Relaxed structures: MgAgCu2

One point defect at a time was put into MgAgCu2: Cu vacancy (site 2 of 2); Ag vacancy; Cu-on-Ag antisite. The perfect cell has 32 atoms. Its lattice was held, and the atoms relaxed.

A neutral Cu vacancy (site 2 of 2) in MgAgCu2 (I-4m2), 32-atom cell, relaxed in r2SCAN:
{"group": "P-4m2", "cell": {"a": 7.72, "c": 7.769}, "sites": [["Ag", "1c", 0.5, 0.5, 0.5], ["Ag", "1d", 0, 0, 0.5], ["Ag", "2g", 0, 0.5, 0.4895], ["Ag", "4h", 0.2504, 0.2504, 0], ["Cu", "1b", 0.5, 0.5, 0], ["Cu", "2g", 0, 0.5, 0.999], ["Cu", "4i", 0.2487, 0.2487, 0.5], ["Cu", "4j", 0, 0.2623, 0.7439], ["Cu", "4k", 0.2473, 0.5, 0.2478], ["Mg", "4j", 0, 0.2384, 0.2423], ["Mg", "4k", 0.252, 0.5, 0.7493]]}

A neutral Cu vacancy (site 2 of 2) in MgAgCu2 (I-4m2), 32-atom cell, relaxed in PBEsol:
{"group": "P-4m2", "cell": {"a": 7.676, "c": 7.728}, "sites": [["Ag", "1c", 0.5, 0.5, 0.5], ["Ag", "1d", 0, 0, 0.5], ["Ag", "2g", 0, 0.5, 0.4895], ["Ag", "4h", 0.2508, 0.2508, 0], ["Cu", "1b", 0.5, 0.5, 0], ["Cu", "2g", 0, 0.5, 0.9991], ["Cu", "4i", 0.2486, 0.2486, 0.5], ["Cu", "4j", 0, 0.262, 0.7443], ["Cu", "4k", 0.2473, 0.5, 0.248], ["Mg", "4j", 0, 0.2378, 0.2414], ["Mg", "4k", 0.2519, 0.5, 0.749]]}

A neutral Ag vacancy in MgAgCu2 (I-4m2), 32-atom cell, relaxed in r2SCAN:
{"group": "P-4m2", "cell": {"a": 7.72, "c": 7.769}, "sites": [["Ag", "1a", 0, 0, 0], ["Ag", "2g", 0, 0.5, 0.0035], ["Ag", "4i", 0.2553, 0.2553, 0.5], ["Cu", "1c", 0.5, 0.5, 0.5], ["Cu", "1d", 0, 0, 0.5], ["Cu", "2g", 0, 0.5, 0.4842], ["Cu", "4h", 0.2445, 0.2445, 0], ["Cu", "4j", 0, 0.255, 0.2528], ["Cu", "4k", 0.2402, 0.5, 0.7555], ["Mg", "4j", 0, 0.2483, 0.7464], ["Mg", "4k", 0.2736, 0.5, 0.2287]]}

A neutral Ag vacancy in MgAgCu2 (I-4m2), 32-atom cell, relaxed in PBEsol:
{"group": "P-4m2", "cell": {"a": 7.676, "c": 7.728}, "sites": [["Ag", "1a", 0, 0, 0], ["Ag", "2g", 0, 0.5, 0.003], ["Ag", "4i", 0.2551, 0.2551, 0.5], ["Cu", "1c", 0.5, 0.5, 0.5], ["Cu", "1d", 0, 0, 0.5], ["Cu", "2g", 0, 0.5, 0.4848], ["Cu", "4h", 0.2445, 0.2445, 0], ["Cu", "4j", 0, 0.255, 0.2525], ["Cu", "4k", 0.2401, 0.5, 0.7544], ["Mg", "4j", 0, 0.2481, 0.7464], ["Mg", "4k", 0.2733, 0.5, 0.2288]]}

A neutral Cu-on-Ag antisite in MgAgCu2 (I-4m2), 32-atom cell, relaxed in r2SCAN:
{"group": "P-4m2", "cell": {"a": 7.72, "c": 7.769}, "sites": [["Ag", "1a", 0, 0, 0], ["Ag", "2g", 0, 0.5, 0.002], ["Ag", "4i", 0.2516, 0.2516, 0.5], ["Cu", "1b", 0.5, 0.5, 0], ["Cu", "1c", 0.5, 0.5, 0.5], ["Cu", "1d", 0, 0, 0.5], ["Cu", "2g", 0, 0.5, 0.4959], ["Cu", "4h", 0.2557, 0.2557, 0], ["Cu", "4j", 0, 0.2495, 0.2506], ["Cu", "4k", 0.257, 0.5, 0.7597], ["Mg", "4j", 0, 0.2524, 0.7504], ["Mg", "4k", 0.2537, 0.5, 0.2463]]}

A neutral Cu-on-Ag antisite in MgAgCu2 (I-4m2), 32-atom cell, relaxed in PBEsol:
{"group": "P-4m2", "cell": {"a": 7.676, "c": 7.728}, "sites": [["Ag", "1a", 0, 0, 0], ["Ag", "2g", 0, 0.5, 0.0017], ["Ag", "4i", 0.2514, 0.2514, 0.5], ["Cu", "1b", 0.5, 0.5, 0], ["Cu", "1c", 0.5, 0.5, 0.5], ["Cu", "1d", 0, 0, 0.5], ["Cu", "2g", 0, 0.5, 0.4966], ["Cu", "4h", 0.2552, 0.2552, 0], ["Cu", "4j", 0, 0.2497, 0.2504], ["Cu", "4k", 0.2565, 0.5, 0.7588], ["Mg", "4j", 0, 0.2521, 0.7505], ["Mg", "4k", 0.2534, 0.5, 0.2467]]}
